SrCdF4 (P4/nmm)

This crystal was built from CaF2 (Fm-3m) by making a 2 + 2 superlattice of Ca and Sr (001) planes, then replacing Ca by Cd.

Method
We optimised the atoms and lattice with plane-wave PBEsol in Quantum ESPRESSO, keeping the symmetry. We then ran the hybrid PBE0 (VASP) on the result. For comparison we relaxed it with the machine-learned potential PET-MAD-S 1.6.

Computing times, on virtual CPUs of a shared server
Method | k-points | One run
PBEsol (Quantum ESPRESSO) | 6×6×2 | 2 min on 6 CPUs
GLLB-SC (GPAW) | 6×6×2 | not given
PBE0 (VASP) | 4×4×1 | not given
PET-MAD-S 1.6 | n/a | under 1 s on 1 CPU
One run is the wall time to compute the 12-atom cell from scratch, at fixed geometry with those k-points, plus any analysis of its bands, orbitals and charges, which differs between methods.

A machine-learned potential finds that this structure, once disturbed, distorts and gains at least 8 meV per atom.

Structure
The crystal is tetragonal (P4/nmm). Its primitive cell in extended XYZ format, in Å:
12
Lattice="3.9276 0 0 0 3.9276 0 0 0 11.1724" pbc="T T T"
F 0 1.964 1.397
F 0 1.964 6.983
F 1.964 0 4.344
F 1.964 0 9.622
F 1.964 0 1.397
F 1.964 0 6.983
F 0 1.964 4.344
F 0 1.964 9.622
Sr 0 0 11.092
Sr 1.964 1.964 2.874
Cd 0 0 5.673
Cd 1.964 1.964 8.293

Properties
Band gap (eV): PBEsol gives 3.76, PBE0 gives 6.70
Formation energy (eV/atom): PBEsol gives −3.095, PET-MAD-S 1.6 gives −3.377
Volume per atom (Å³): PBEsol gives 14.36, PET-MAD-S 1.6 gives 14.49
Mean static permittivity: PBEsol gives 8.4

In PBEsol the gap is indirect; the valence edge is mainly F p; the conduction edge is mainly Cd s.

Experiment
A sample of this composition has been made, with a cell that fits Fm-3m (Novikov et al., 2020).

Stability
At 0 K, PBEsol finds no imaginary vibration at the zone centre, though PET-MAD-S 1.6 finds it unstable, with imaginary vibration in a supercell of 48 atoms (down to 32i cm⁻¹).